Computed properties of La7LuSi8O28 (P1)

This crystal was derived from Lu2Si2O7 (P43212) by replacing 87.5% of the Lu by La in an ordered pattern.

r2SCAN: meta-GGA DFT (our DFT code), gave the structure
HSE06: hybrid DFT (VASP), at the r2SCAN geometry

Computing times, on virtual CPUs of a shared AMD EPYC server
Method | k-points | One run
r2SCAN (our DFT code) | 3×3×2 | 2.3 min on 2 CPUs
HSE06 (VASP) | 2×2×1 | not given
One run is the wall time to compute the 44-atom cell from scratch, at fixed geometry with those k-points, plus any analysis of its bands, orbitals and charges, which differs between methods.

The crystal is triclinic (P1). Its primitive cell in POSCAR format:
La7LuSi8O28
1.0
6.8711 0.0228 -0.1924
0.0237 6.965 0.0215
-0.3514 0.0382 12.4584
O Si La Lu
28 8 7 1
Direct
0.3506 0.0433 0.0815
0.6609 0.9283 0.5884
0.5509 0.1839 0.3378
0.4423 0.8379 0.8181
0.9626 0.6791 0.4162
0.04 0.344 0.9164
0.1255 0.5009 0.6734
0.8468 0.4575 0.169
0.0028 0.0635 0.1263
0.0264 0.9119 0.6468
0.5841 0.5202 0.4105
0.4256 0.4909 0.8739
0.9342 0.0196 0.3516
0.0622 0.9927 0.8817
0.4679 0.5745 0.6291
0.4982 0.4303 0.109
0.1501 0.7159 0.055
0.8587 0.2474 0.5513
0.2346 0.3966 0.2998
0.7693 0.6358 0.7977
0.2833 0.884 0.4575
0.7134 0.1456 0.9475
0.3636 0.1939 0.6852
0.6401 0.7759 0.1955
0.2122 0.8321 0.2559
0.8104 0.1723 0.7498
0.2932 0.3298 0.4952
0.6809 0.6888 0.9949
0.1779 0.9069 0.1271
0.8454 0.0662 0.6333
0.4177 0.3577 0.3849
0.5833 0.6615 0.8703
0.0986 0.8521 0.3711
0.902 0.1633 0.8758
0.3133 0.3979 0.6236
0.6654 0.593 0.1173
0.1672 0.3855 0.1133
0.8076 0.5841 0.6135
0.9143 0.3498 0.3729
0.1058 0.6685 0.8595
0.6072 0.8531 0.3788
0.3798 0.1616 0.8779
0.6766 0.1152 0.1356
0.3471 0.8868 0.6301

Property | r2SCAN | HSE06
Band gap (eV) | 4.91 | 6.22
Formation energy (eV/atom) | −3.422 | n/a
Volume per atom (Å³) | 13.54 | n/a
Mean static permittivity | 11.9 | n/a

In r2SCAN the gap is nearly direct; the valence edge is mainly O p; the conduction edge is mainly La d and La f.

At 0 K, r2SCAN finds no imaginary vibration at the zone centre. Its r2SCAN energy of mixing from Lu2Si2O7 and La2Si2O7 in the P43212 structure is +9 meV/atom.